Relaxed structures from a DFT study of interstitial P in SiO2 (P3221)

They can include metastable forms and reference structures, such as a clean host or a free molecule. Learned potentials proposed many of the starting structures, and made any amorphous part.

A periodic cell (O48PSi24, charge -2, atomic moments summing to 0.5 μB), relaxed in r2SCAN:
73
Lattice="-4.9196 -8.521 0 -9.8392 0 0 0 0 -10.8317" pbc="T T T"
Si -13.339 -6.314 -10.83
Si -5.992 -2.014 -10.823
O -6.925 -6.674 -10.534
O -11.88 -6.004 -10.215
O -9.476 -1.515 -10.238
O -4.55 -1.858 -10.135
O -9.444 -6.851 -9.691
O -4.466 -6.905 -9.682
O -2.065 -2.455 -9.732
O -7.095 -2.298 -9.71
Si -6.012 -6.712 -9.157
Si -10.871 -6.473 -9.024
Si -3.48 -2.273 -8.991
Si -8.553 -2.119 -9.043
O -9.223 -3.458 -8.545
O -11.465 -7.834 -8.376
O -6.398 -8.057 -8.311
O -3.874 -3.665 -8.288
P -6.701 -4.954 -8.234
O -10.744 -5.345 -7.921
O -3.457 -1.117 -7.869
O -8.406 -1.063 -7.818
Si -7.473 -8.488 -7.166
Si -12.428 -8.397 -7.212
Si -5.03 -4.121 -7.216
Si -9.766 -4.256 -7.134
O -8.153 -4.864 -6.86
O -10.729 -2.946 -6.701
O -13.399 -7.25 -6.632
O -8.428 -7.334 -6.607
O -5.714 -2.752 -6.649
O -4.221 -4.809 -5.969
O -6.61 -0.413 -5.97
O -1.731 -0.603 -5.917
O -9.901 -4.951 -5.555
Si -8.638 -6.049 -5.545
Si -3.701 -6.222 -5.388
Si -10.995 -2.033 -5.425
Si -6.024 -1.806 -5.409
O -7.224 -5.851 -4.701
O -12.139 -6.08 -4.64
O -9.629 -1.765 -4.599
O -4.64 -1.625 -4.619
O -2.23 -2.684 -4.386
O -7.096 -2.469 -4.394
O -9.477 -6.949 -4.341
O -4.786 -6.802 -4.337
Si -10.892 -6.545 -3.713
Si -6.223 -6.518 -3.655
Si -3.624 -2.396 -3.642
Si -8.483 -2.275 -3.599
O -6.748 -7.932 -3.071
O -11.41 -7.925 -3.014
O -4.229 -3.772 -3.045
O -8.848 -3.673 -2.901
O -10.774 -5.422 -2.525
O -6.031 -5.513 -2.387
O -3.438 -1.423 -2.381
O -8.325 -1.174 -2.429
Si -2.645 -0.123 -1.884
Si -9.812 -4.355 -1.805
Si -5.078 -4.362 -1.794
Si -7.37 -0.018 -1.837
O -8.662 -7.638 -1.264
O -13.226 -7.412 -1.176
O -10.695 -3.205 -1.09
O -5.96 -3.198 -1.105
O -1.594 -0.675 -0.796
O -8.87 -5.076 -0.705
O -4.082 -4.958 -0.666
O -6.372 -0.634 -0.729
Si -8.473 -6.523 -0.103
Si -10.877 -1.98 -0.043

A periodic cell (O108PSi54, charge -2, atomic moments summing to 0.5 μB), relaxed in r2SCAN:
163
Lattice="7.3794 -4.2605 -10.8317 0 8.521 -10.8317 7.3794 4.2605 10.8317" pbc="T T T"
O 8.682 5.471 -17.467
O 5.649 3.658 -16.82
Si 6.191 2.282 -16.21
O 7.652 2.492 -15.553
O 7.529 6.031 -15.153
Si 11.053 6.165 -14.531
Si 6.084 6.326 -14.479
Si 8.642 1.967 -14.391
O 10.515 4.783 -13.896
O 5.605 4.919 -13.851
O 8.137 0.583 -13.742
O 11.215 7.229 -13.337
O 6.275 7.378 -13.251
O 8.708 3.056 -13.194
Si 4.761 4.259 -12.656
Si 7.194 -0.064 -12.59
Si 9.663 4.231 -12.642
O 8.773 5.404 -11.995
O 6.251 1.068 -11.933
O 3.835 5.353 -11.921
O 5.82 3.644 -11.6
O 13.038 7.852 -11.552
O 10.67 3.67 -11.508
O 3.248 7.88 -11.462
O 8.168 7.903 -11.491
O 8.121 -0.711 -11.434
Si 6.214 2.272 -10.843
Si 3.765 6.507 -10.803
Si 8.7 6.532 -10.84
O 7.684 2.441 -10.197
O 5.228 6.765 -10.17
O 10.153 6.779 -10.19
O 7.773 -2.725 -9.677
O 10.177 1.83 -9.671
O 5.143 1.993 -9.692
O 7.695 6.015 -9.681
O 12.605 6.051 -9.66
O 2.759 6.046 -9.625
Si 6.233 -2.456 -9.161
Si 8.711 2.019 -9.024
Si 3.698 2.132 -8.983
Si 1.286 6.281 -9.014
Si 6.248 6.276 -9.019
Si 11.153 6.299 -9.008
O 10.646 4.899 -8.389
O 13.147 8.968 -8.371
O 8.239 9.15 -8.411
O 8.324 0.647 -8.299
O 5.71 4.918 -8.341
O 3.268 9.158 -8.344
P 5.546 -0.688 -8.221
O 8.734 3.203 -7.921
O 1.347 7.42 -7.87
O 6.349 7.407 -7.878
O 11.181 7.381 -7.819
O 3.865 3.163 -7.735
Si 7.285 8.566 -7.257
Si 7.201 0.166 -7.205
Si 9.677 4.309 -7.242
Si 4.758 4.358 -7.158
Si 2.258 8.577 -7.22
Si 12.119 8.554 -7.182
O 4.09 -0.622 -6.83
O 6.31 9.706 -6.678
O 11.194 1.16 -6.563
O 13.649 5.439 -6.559
O 3.777 5.522 -6.611
O 8.746 5.464 -6.609
O 11.186 9.689 -6.578
O 6.577 1.521 -6.546
O 10.579 3.667 -6.065
O 8.073 -0.55 -6.025
O 0.747 3.689 -5.973
O 3.135 7.971 -5.997
O 8.174 7.956 -6.05
O 5.68 3.879 -5.915
Si 3.63 -1.8 -5.516
Si 8.557 -1.961 -5.443
Si 1.309 2.258 -5.422
Si 11.1 2.289 -5.411
Si 3.692 6.582 -5.394
Si 8.679 6.563 -5.421
Si 6.275 2.494 -5.324
O 10.012 -1.765 -4.774
O 12.552 2.533 -4.763
O 5.16 6.795 -4.764
O 5.061 -1.593 -4.703
O 10.128 6.723 -4.747
O 7.554 10.879 -4.662
O 2.699 2.554 -4.644
O 7.653 2.785 -4.536
O 5.079 10.143 -4.414
O 5.216 1.846 -4.29
O 10.075 1.803 -4.26
O 7.641 6.062 -4.289
O 10.197 10.052 -4.292
O 2.722 6.026 -4.224
O 12.59 6.003 -4.212
Si 8.771 10.443 -3.684
Si 3.78 2.022 -3.578
Si 13.574 1.965 -3.641
Si 11.129 6.244 -3.578
Si 6.189 6.283 -3.631
Si 8.676 2.073 -3.511
O 12.995 0.588 -3.029
O 8.108 0.656 -2.981
O 5.71 4.892 -2.969
O 3.369 0.615 -2.924
O 10.627 4.849 -2.943
O 8.205 9.097 -2.939
O 13.668 3.064 -2.46
O 6.252 7.393 -2.464
O 8.856 11.586 -2.518
O 3.877 3.119 -2.387
O 11.193 7.346 -2.402
O 8.836 3.074 -2.257
Si 12.077 -0.085 -1.882
Si 2.363 -0.044 -1.852
Si 7.208 0.008 -1.803
Si 4.812 4.272 -1.775
Si 7.225 8.512 -1.821
Si 9.815 4.225 -1.691
O 10.997 0.979 -1.315
O 1.412 1.111 -1.241
O 6.279 9.639 -1.163
O 6.303 1.16 -1.128
O 3.884 5.424 -1.137
O 8.942 5.372 -0.983
O 10.852 3.548 -0.659
O 5.771 3.674 -0.619
O 8.104 7.855 -0.649
Si 11.197 2.062 -0.113
Si 1.318 2.159 -0.011
Si 6.282 2.285 0.035
Si 3.811 6.564 0.006
Si 6.212 10.776 -0.021
Si 8.725 6.571 0.081
O 12.743 1.893 0.27
O 2.785 2.448 0.611
O 7.677 11.007 0.623
O 7.744 2.504 0.658
O 5.259 6.8 0.667
O 10.117 7.062 0.716
O 10.213 1.704 1.111
O 5.256 1.8 1.191
O 7.696 6.05 1.21
Si 3.779 2.01 1.807
Si 8.792 2.034 1.814
Si 6.246 6.286 1.846
O 10.403 5.05 2.324
O 5.697 4.907 2.478
O 8.152 9.17 2.494
O 8.89 3.14 2.945
O 3.816 3.154 2.948
O 6.289 7.403 3.014
Si 4.754 4.275 3.629
Si 9.863 4.239 3.737
Si 7.223 8.547 3.666
O 8.888 5.551 4.166
O 5.662 3.631 4.799
O 9.736 3.546 5.32
Si 6.182 2.215 5.394
O 7.623 5.963 6.508

A periodic cell (O48PSi24, atomic moments summing to 0.5 μB), relaxed in r2SCAN:
73
Lattice="-4.9196 -8.521 0 -9.8392 0 0 0 0 -10.8317" pbc="T T T"
Si -3.629 -6.139 -10.805
O -4.651 -1.487 -10.46
O -7.11 -6.096 -10.314
O -9.682 -1.887 -10.154
O -12.049 -5.863 -10.076
O -9.601 -6.786 -9.733
O -4.648 -6.746 -9.697
O -2.338 -2.612 -9.72
O -7.117 -2.431 -9.697
Si -3.817 -2.167 -9.26
Si -6.144 -6.574 -9.114
Si -11.005 -6.484 -8.998
Si -8.575 -2.269 -9.037
O -4.764 -3.432 -8.923
O -6.665 -7.974 -8.508
O -11.623 -7.841 -8.388
O -8.905 -3.701 -8.369
O -6.196 -5.438 -7.952
O -3.682 -1.168 -7.994
O -8.568 -1.104 -7.91
O -10.726 -5.463 -7.78
Si -5.393 -4.088 -7.567
Si -2.656 -0.102 -7.338
Si -12.543 -8.501 -7.241
Si -9.738 -4.354 -7.152
O -6.355 -3.121 -6.678
O -8.434 -7.494 -6.578
P -3.461 -4.206 -6.648
O -13.478 -7.385 -6.514
O -10.564 -3.197 -6.431
O -1.691 -0.78 -6.25
O -6.664 -0.618 -6.106
O -8.787 -5.001 -6.02
Si -6.2 -2.03 -5.484
Si -8.305 -6.403 -5.395
Si -10.952 -2.022 -5.421
O -3.9 -4.985 -5.275
Si -13.284 -6.53 -5.15
O -6.786 -6.272 -4.854
O -4.689 -1.916 -4.915
O -11.708 -6.487 -4.837
O -9.602 -1.565 -4.674
O -2.192 -2.52 -4.322
O -7.149 -2.435 -4.245
O -9.233 -6.847 -4.135
O -4.399 -7.056 -3.962
Si -3.664 -2.266 -3.703
Si -10.735 -6.689 -3.571
Si -8.58 -2.14 -3.567
Si -5.911 -6.641 -3.534
O -4.135 -3.572 -2.903
O -9.099 -3.531 -2.946
O -11.303 -7.996 -2.824
O -6.526 -7.947 -2.842
O -10.849 -5.437 -2.557
O -3.623 -1.058 -2.637
O -5.957 -5.394 -2.501
O -8.487 -1.019 -2.416
Si -12.46 -8.411 -1.776
Si -10.017 -4.257 -1.842
Si -5.119 -4.199 -1.801
Si -2.692 -0.031 -1.825
O -8.567 -7.394 -1.236
O -13.313 -7.165 -1.214
O -11.037 -3.196 -1.189
O -6.104 -3.051 -1.212
O -9.089 -4.874 -0.671
O -4.22 -4.773 -0.587
O -1.852 -0.724 -0.629
O -6.797 -0.519 -0.513
Si -8.599 -6.286 -0.065
Si -6.159 -1.911 -0.058
Si -1.286 -2.1 -0.007

A periodic cell (O48PSi24, charge +2, atomic moments summing to 0.6 μB), relaxed in r2SCAN:
73
Lattice="-4.9196 -8.521 0 -9.8392 0 0 0 0 -10.8317" pbc="T T T"
Si -8.414 -6.122 -10.768
Si -1.178 -2.014 -10.772
Si -6.111 -2.177 -10.64
O -11.901 -6.579 -10.402
O -6.952 -5.889 -10.154
O -9.555 -1.768 -10.141
O -4.665 -1.873 -10.025
O -4.549 -6.78 -9.643
O -9.408 -6.665 -9.582
O -2.169 -2.577 -9.625
O -7.147 -2.678 -9.538
Si -10.904 -6.623 -8.983
Si -6.025 -6.53 -8.991
Si -3.591 -2.353 -8.905
Si -8.601 -2.282 -8.945
O -6.601 -7.932 -8.456
O -11.375 -7.984 -8.292
O -9.198 -3.618 -8.294
O -4.095 -3.727 -8.215
O -11.09 -5.397 -7.978
O -5.984 -5.479 -7.772
O -3.503 -1.199 -7.788
O -8.452 -1.109 -7.84
Si -10.143 -4.312 -7.202
Si -7.474 -0.037 -7.162
Si -2.54 -0.039 -7.234
Si -5.133 -4.287 -7.112
O -8.387 -7.424 -6.565
O -13.285 -7.347 -6.525
O -11.172 -3.259 -6.543
O -6.062 -3.123 -6.508
O -9.164 -4.985 -6.091
O -1.534 -0.635 -6.114
O -6.59 -0.628 -5.958
O -4.357 -4.935 -5.83
Si -10.99 -2.064 -5.467
Si -8.496 -6.296 -5.434
Si -13.344 -6.202 -5.415
Si -6.033 -2.006 -5.335
O -9.427 -2.06 -5.059
O -11.91 -5.728 -4.871
O -7.005 -6.062 -4.776
O -4.547 -1.791 -4.755
O -9.498 -6.779 -4.243
O -6.999 -2.456 -4.113
O -2.05 -2.334 -4.15
O -4.382 -6.907 -4.035
Si -10.957 -6.369 -3.718
Si -8.55 -2.288 -3.73
Si -6.038 -6.476 -3.569
Si -3.535 -2.146 -3.549
O -11.842 -7.695 -3.316
O -6.437 -7.862 -2.876
O -9.011 -3.57 -2.888
O -8.81 -0.929 -2.853
Si -13.357 -7.917 -2.823
O -3.979 -3.512 -2.815
O -5.832 -5.314 -2.502
O -3.565 -0.946 -2.451
O -10.853 -5.39 -2.443
Si -9.973 -4.199 -1.762
Si -7.458 -8.445 -1.742
Si -4.949 -4.192 -1.737
O -13.674 -7.298 -1.382
O -8.289 -7.2 -1.14
O -5.988 -3.168 -1.062
O -10.963 -3.098 -1.143
P -10.954 -7.925 -0.708
O -4.015 -4.856 -0.568
O -9.066 -4.794 -0.559
O -1.708 -0.618 -0.559
O -6.753 -0.763 -0.417
Si -3.675 -6.346 -0.076

A periodic cell (O48PSi24, charge +2, atomic moments summing to 0.6 μB), relaxed in r2SCAN:
73
Lattice="-4.9196 -8.521 0 -9.8392 0 0 0 0 -10.8317" pbc="T T T"
Si -6.017 -1.954 -10.825
O -6.958 -6.388 -10.512
O -4.572 -1.517 -10.302
O -11.912 -6.053 -10.195
O -9.497 -1.82 -10.18
O -9.422 -6.845 -9.737
O -4.547 -6.641 -9.635
O -2.162 -2.486 -9.639
O -6.876 -2.509 -9.372
Si -6.09 -6.457 -9.178
Si -10.832 -6.487 -9.072
Si -3.598 -2.019 -9.103
Si -8.552 -2.112 -8.931
O -4.465 -3.291 -8.493
O -6.417 -5.033 -8.413
O -11.365 -7.792 -8.274
O -6.447 -7.669 -8.196
Si -6.046 -3.51 -8.171
O -8.846 -3.463 -8.144
O -10.655 -5.312 -7.99
O -3.487 -0.916 -7.961
O -8.457 -0.856 -7.943
P -3.664 -5.336 -7.439
Si -12.381 -8.361 -7.186
Si -7.485 -8.371 -7.17
Si -9.898 -4.194 -7.134
O -6.381 -2.926 -6.744
O -13.276 -7.081 -6.565
O -10.959 -3.09 -6.634
O -8.466 -7.268 -6.539
O -1.721 -0.596 -6.02
O -9.107 -4.832 -5.886
O -3.836 -4.839 -5.907
O -6.737 -0.5 -5.922
Si -6.213 -1.963 -5.427
Si -1.22 -2.008 -5.424
Si -8.508 -6.222 -5.309
Si -13.329 -6.231 -5.081
O -4.695 -1.875 -4.915
O -9.598 -1.792 -4.779
O -7.019 -5.98 -4.728
O -11.863 -6.178 -4.529
O -2.237 -2.59 -4.315
O -7.14 -2.514 -4.239
O -9.41 -6.844 -4.116
O -4.605 -6.769 -4.117
Si -3.707 -2.34 -3.709
Si -8.609 -2.289 -3.604
Si -6.108 -6.545 -3.52
Si -10.83 -6.691 -3.385
O -6.614 -7.972 -2.988
O -9.097 -3.681 -2.96
O -4.271 -3.698 -3.036
O -11.392 -8.077 -2.781
O -3.61 -1.232 -2.541
O -8.55 -1.15 -2.452
O -10.833 -5.555 -2.25
O -6.043 -5.466 -2.319
Si -2.671 -0.103 -1.878
Si -5.085 -4.29 -1.775
Si -9.928 -4.325 -1.74
Si -7.616 -0.052 -1.749
O -8.605 -7.493 -1.318
O -13.403 -7.342 -1.178
O -10.896 -3.217 -1.09
O -6.002 -3.153 -1.04
O -1.737 -0.709 -0.686
O -8.905 -4.904 -0.626
O -4.052 -4.823 -0.647
O -6.893 -0.716 -0.443
Si -8.494 -6.391 -0.148
Si -13.38 -6.218 -0.018
Si -10.99 -2.045 -0.007

A periodic cell (O48PSi24, atomic moments summing to 0.5 μB), relaxed in r2SCAN:
73
Lattice="-4.9196 -8.521 0 -9.8392 0 0 0 0 -10.8317" pbc="T T T"
Si -8.535 -6.261 -10.828
Si -3.591 -6.158 -10.774
Si -10.92 -2.012 -10.801
Si -6.037 -2.042 -10.817
O -7.081 -5.982 -10.192
O -11.954 -5.91 -10.178
O -9.433 -1.846 -10.205
O -4.546 -1.83 -10.215
O -9.524 -6.779 -9.659
O -4.607 -6.622 -9.603
O -7.003 -2.521 -9.615
O -2.002 -2.481 -9.585
Si -3.511 -2.341 -9.076
Si -10.983 -6.496 -9.03
Si -6.094 -6.449 -9.002
Si -8.471 -2.313 -8.99
O -3.86 -3.864 -8.616
O -11.568 -7.888 -8.468
O -6.62 -7.816 -8.332
O -8.976 -3.69 -8.312
O -6.024 -5.282 -7.878
O -3.465 -1.234 -7.897
O -10.909 -5.414 -7.836
O -8.443 -1.17 -7.841
Si -4.881 -4.24 -7.422
Si -12.437 -8.507 -7.254
Si -9.937 -4.317 -7.166
Si -2.606 -0.053 -7.224
O -5.497 -2.781 -7.115
O -8.585 -7.554 -6.559
O -13.371 -7.368 -6.602
O -10.806 -3.145 -6.487
O -4.118 -4.847 -6.129
O -1.627 -0.644 -6.08
O -6.499 -0.545 -6.123
O -9.071 -5.053 -6.024
Si -5.736 -1.924 -5.757
Si -3.622 -6.235 -5.454
Si -8.631 -6.459 -5.371
Si -10.937 -1.989 -5.371
O -4.419 -1.573 -4.869
O -12.021 -6 -4.769
O -7.162 -6.345 -4.737
P -6.865 -3.415 -4.692
O -9.517 -1.66 -4.66
O -4.628 -6.733 -4.3
O -9.65 -6.891 -4.193
O -2.099 -2.501 -4.206
Si -11.113 -6.604 -3.574
Si -6.064 -6.603 -3.593
Si -3.577 -2.2 -3.629
O -7.183 -2.301 -3.501
Si -8.784 -2.148 -3.303
O -11.755 -7.957 -2.971
O -4.226 -3.56 -3.042
O -6.455 -7.982 -2.864
O -9.327 -3.617 -2.933
O -5.993 -5.432 -2.471
O -11.033 -5.518 -2.371
O -3.502 -1.138 -2.414
O -8.834 -1.047 -2.134
Si -5.071 -4.258 -1.844
Si -10.145 -4.332 -1.745
Si -7.652 -0.017 -1.695
Si -2.553 -0.019 -1.745
O -8.419 -7.372 -1.161
O -11.04 -3.163 -1.097
O -6.024 -3.196 -1.108
O -13.386 -7.349 -1.009
O -4.066 -4.834 -0.721
O -6.6 -0.683 -0.659
O -9.122 -4.902 -0.633
O -1.652 -0.624 -0.551

A periodic cell (O48PSi24, charge +3), relaxed in HSE06:
73
Lattice="-4.9196 -8.521 0 -9.8392 0 0 0 0 -10.8317" pbc="T T T"
Si -6.111 -2.009 -10.718
O -12.117 -6.427 -10.406
O -9.628 -1.698 -10.115
Si -11.119 -7.62 -10.01
O -9.632 -7.106 -10.047
O -7.267 -5.956 -10.014
O -4.754 -1.607 -9.976
O -4.788 -6.826 -9.788
O -7.203 -2.536 -9.683
O -2.259 -2.454 -9.744
Si -6.183 -6.571 -9.017
Si -8.658 -2.302 -9.002
Si -3.617 -2.168 -8.967
O -11.457 -8.195 -8.56
O -9.192 -3.689 -8.367
O -4.157 -3.621 -8.417
O -6.642 -7.938 -8.336
P -12.65 -5.625 -7.907
O -5.93 -5.482 -7.824
O -8.495 -1.223 -7.787
O -3.467 -1.224 -7.687
O -11.238 -5.195 -7.608
Si -5.088 -4.267 -7.27
Si -7.386 -0.192 -7.287
Si -10.01 -4.136 -7.066
Si -2.58 -0.002 -7.1
O -12.955 -7.263 -6.714
O -8.499 -7.413 -6.508
O -3.734 -5.017 -6.445
O -5.881 -3.276 -6.361
O -10.821 -2.942 -6.422
O -6.508 -0.741 -6.087
O -9.142 -4.943 -6.027
O -1.563 -0.475 -5.939
Si -13.291 -6.322 -5.372
Si -8.557 -6.291 -5.36
Si -5.975 -2.048 -5.296
Si -10.879 -1.828 -5.245
O -7.102 -5.951 -4.778
O -4.527 -1.721 -4.72
O -11.935 -6.033 -4.641
O -9.416 -1.618 -4.59
O -4.661 -6.659 -4.455
O -9.502 -6.781 -4.151
O -6.998 -2.526 -4.163
O -2.053 -2.373 -4.127
Si -6.071 -6.434 -3.651
Si -10.916 -6.52 -3.465
Si -8.447 -2.317 -3.499
Si -3.523 -2.148 -3.526
O -6.428 -7.864 -3.016
O -9.051 -3.693 -2.94
O -4.03 -3.544 -2.901
O -11.463 -7.912 -2.831
O -5.933 -5.287 -2.525
O -3.514 -0.994 -2.407
O -10.931 -5.4 -2.325
O -8.24 -1.345 -2.205
Si -7.423 -8.391 -1.855
Si -12.5 -8.499 -1.774
Si -5.027 -4.164 -1.814
Si -10.017 -4.2 -1.744
O -8.269 -7.109 -1.377
O -13.62 -7.446 -1.339
O -10.934 -2.997 -1.199
O -5.918 -2.961 -1.145
O -4.181 -4.879 -0.628
O -1.677 -0.486 -0.611
O -9.156 -4.789 -0.507
O -6.617 -0.37 -0.335
Si -3.816 -6.357 -0.144
Si -8.566 -6.218 -0.08
Si -1.208 -1.907 -0.02

A periodic cell (O48PSi24, charge +2, net moment 1 μB), relaxed in HSE06:
73
Lattice="-4.9196 -8.521 0 -9.8392 0 0 0 0 -10.8317" pbc="T T T"
Si -1.318 -1.993 -10.822
Si -6.17 -1.924 -10.767
O -12.101 -6.355 -10.423
Si -11.174 -7.587 -9.964
O -9.663 -7.128 -10.025
O -7.287 -5.988 -9.99
O -9.78 -1.839 -10.015
O -4.843 -1.473 -10.002
O -4.779 -6.759 -9.759
O -7.284 -2.515 -9.807
O -2.464 -2.512 -9.801
Si -6.186 -6.584 -8.987
Si -8.679 -2.378 -8.999
Si -3.784 -2.148 -8.972
O -11.584 -8.203 -8.566
O -6.629 -7.997 -8.38
O -9.05 -3.809 -8.35
O -4.547 -3.484 -8.445
P -12.339 -5.038 -8.091
O -8.515 -1.326 -7.789
O -5.998 -5.553 -7.747
O -3.501 -1.219 -7.704
O -10.951 -5.405 -7.474
Si -7.48 -0.222 -7.261
Si -5.131 -4.333 -7.214
Si -2.57 -0.028 -7.13
Si -9.847 -4.229 -7.02
O -13.211 -7.541 -6.556
O -8.426 -7.392 -6.522
O -3.71 -4.993 -6.519
O -10.709 -3.009 -6.462
O -5.917 -3.451 -6.174
O -6.457 -0.855 -6.205
O -1.569 -0.55 -5.978
O -8.942 -4.888 -5.903
Si -13.272 -6.336 -5.5
Si -8.473 -6.319 -5.324
Si -5.972 -2.089 -5.297
Si -10.846 -1.892 -5.299
O -11.866 -6.057 -4.806
O -4.506 -1.741 -4.755
O -7.029 -6.049 -4.708
O -9.416 -1.634 -4.597
O -4.541 -6.493 -4.382
O -9.475 -6.828 -4.167
O -2.034 -2.454 -4.197
O -6.976 -2.415 -4.086
Si -10.925 -6.512 -3.571
Si -5.951 -6.407 -3.591
Si -3.484 -2.154 -3.579
Si -8.448 -2.259 -3.467
O -11.522 -7.861 -2.879
O -6.272 -7.834 -2.914
O -9.016 -3.637 -2.875
O -3.997 -3.508 -2.877
O -5.925 -5.233 -2.477
O -3.42 -0.955 -2.513
O -10.925 -5.371 -2.444
O -8.322 -1.246 -2.194
Si -7.355 -8.392 -1.852
Si -12.549 -8.404 -1.791
Si -10.03 -4.219 -1.759
Si -5.016 -4.097 -1.797
O -8.242 -7.145 -1.354
O -13.641 -7.332 -1.33
O -10.995 -3.067 -1.18
O -5.909 -2.867 -1.189
O -4.189 -4.786 -0.581
O -1.693 -0.549 -0.59
O -9.2 -4.853 -0.523
O -6.679 -0.292 -0.363
Si -8.582 -6.261 -0.06
Si -3.815 -6.268 -0.107

A periodic cell (O48PSi24, charge +1), relaxed in HSE06:
73
Lattice="-4.9196 -8.521 0 -9.8392 0 0 0 0 -10.8317" pbc="T T T"
Si -10.937 -2.049 -10.774
Si -5.965 -2.037 -10.76
Si -8.693 -6.228 -10.737
O -12.202 -5.917 -10.33
O -9.43 -1.915 -10.22
O -7.287 -5.847 -10.073
O -4.507 -1.772 -10.135
O -4.822 -6.594 -9.828
O -9.752 -6.689 -9.631
O -6.981 -2.539 -9.617
O -2.007 -2.447 -9.521
Si -11.241 -6.401 -9.115
Si -6.198 -6.389 -9.026
Si -8.462 -2.362 -8.999
Si -3.501 -2.299 -8.986
O -11.814 -7.785 -8.538
O -3.968 -3.762 -8.497
O -6.672 -7.784 -8.374
O -8.985 -3.746 -8.346
O -11.127 -5.29 -7.947
O -6.019 -5.29 -7.855
O -8.403 -1.253 -7.812
O -3.451 -1.232 -7.782
Si -12.47 -8.517 -7.272
Si -10.036 -4.322 -7.257
Si -4.944 -4.233 -7.309
Si -2.549 -0.028 -7.199
O -5.629 -2.871 -6.766
O -10.83 -3.096 -6.588
O -8.563 -7.569 -6.538
O -13.443 -7.487 -6.505
O -6.359 -0.433 -6.249
O -9.234 -5.102 -6.083
O -4.13 -4.905 -6.095
O -1.453 -0.568 -6.127
Si -5.532 -1.681 -5.695
Si -10.782 -1.951 -5.469
Si -8.773 -6.478 -5.391
Si -3.677 -6.295 -5.43
O -4.099 -1.411 -5.032
O -9.302 -1.84 -4.793
O -7.331 -6.326 -4.681
O -12.113 -6.04 -4.709
P -7.044 -3.672 -4.437
O -4.742 -6.702 -4.279
O -6.301 -2.255 -4.349
O -9.755 -6.9 -4.189
O -1.88 -2.367 -4.222
Si -3.336 -1.967 -3.706
Si -6.15 -6.376 -3.632
Si -11.209 -6.67 -3.535
Si -8.735 -2.595 -3.461
O -6.128 -4.741 -3.1
O -11.792 -8.083 -3.035
O -9.668 -3.809 -3.02
O -4 -3.268 -3.01
O -3.265 -0.797 -2.624
O -6.392 -7.351 -2.412
O -11.212 -5.679 -2.253
O -8.419 -1.538 -2.293
Si -4.971 -4.072 -2.029
Si -7.578 -0.253 -1.76
Si -10.353 -4.431 -1.709
Si -7.396 -8.352 -1.623
O -4.25 -5.254 -1.254
O -5.853 -3.192 -1.057
O -13.468 -7.74 -1.013
O -11.171 -3.228 -1.028
O -8.515 -7.456 -0.923
O -9.214 -4.923 -0.686
O -6.471 -0.717 -0.685
O -1.574 -0.651 -0.583
Si -3.76 -6.375 -0.179

A periodic cell (O48PSi24, net moment 1 μB), relaxed in HSE06:
73
Lattice="-4.9196 -8.521 0 -9.8392 0 0 0 0 -10.8317" pbc="T T T"
Si -8.479 -6.222 -10.814
Si -10.862 -2.068 -10.792
O -6.7 -0.821 -10.738
Si -6.047 -2.281 -10.522
O -12.039 -6.141 -10.254
O -9.377 -1.938 -10.182
O -7.101 -5.864 -10.072
O -4.51 -2.011 -10.147
O -9.535 -6.739 -9.703
O -4.659 -6.722 -9.647
O -2.012 -2.53 -9.598
O -6.983 -2.868 -9.362
Si -11.003 -6.517 -9.068
Si -6.091 -6.45 -8.967
Si -3.476 -2.351 -8.968
Si -8.457 -2.348 -8.916
O -6.615 -7.849 -8.368
O -11.436 -7.867 -8.322
O -4.026 -3.705 -8.304
O -9.074 -3.64 -8.217
O -10.989 -5.355 -7.954
O -3.485 -1.172 -7.87
O -8.399 -1.103 -7.89
O -6.004 -5.364 -7.782
Si -12.423 -8.469 -7.207
Si -10.08 -4.293 -7.165
Si -5.085 -4.189 -7.19
Si -2.598 0 -7.217
O -8.487 -7.416 -6.568
O -13.355 -7.296 -6.596
O -11.035 -3.153 -6.558
O -5.976 -2.996 -6.585
O -1.661 -0.613 -6.059
O -9.172 -4.953 -6.005
O -4.225 -4.772 -5.983
O -6.61 -0.555 -6.012
Si -3.598 -6.143 -5.465
Si -8.591 -6.322 -5.391
Si -1.192 -2.014 -5.42
Si -6.068 -1.927 -5.379
O -11.954 -5.671 -4.998
O -9.542 -1.818 -4.85
O -7.155 -6.086 -4.71
O -4.635 -1.668 -4.688
O -9.648 -6.833 -4.278
O -4.593 -6.645 -4.297
O -7.082 -2.466 -4.241
O -2.178 -2.482 -4.238
Si -11.111 -6.355 -3.81
Si -6.037 -6.482 -3.612
Si -8.562 -2.248 -3.647
Si -3.601 -2.176 -3.554
O -12.06 -7.615 -3.488
O -9.063 -3.624 -2.984
O -6.381 -7.902 -2.933
O -4.169 -3.51 -2.864
O -10.952 -5.389 -2.527
O -5.999 -5.334 -2.48
O -8.576 -1.081 -2.528
O -3.381 -1.055 -2.424
Si -12.681 -8.264 -2.143
Si -7.301 -8.509 -1.757
Si -9.997 -4.277 -1.845
Si -5.1 -4.215 -1.758
O -13.644 -7.309 -1.254
P -10.81 -8.516 -1.085
O -8.142 -7.31 -1.11
O -10.919 -3.162 -1.146
O -6.097 -3.164 -1.039
O -9.066 -4.917 -0.704
O -4.156 -4.837 -0.606
O -1.497 -0.665 -0.59
Si -3.694 -6.264 -0.021
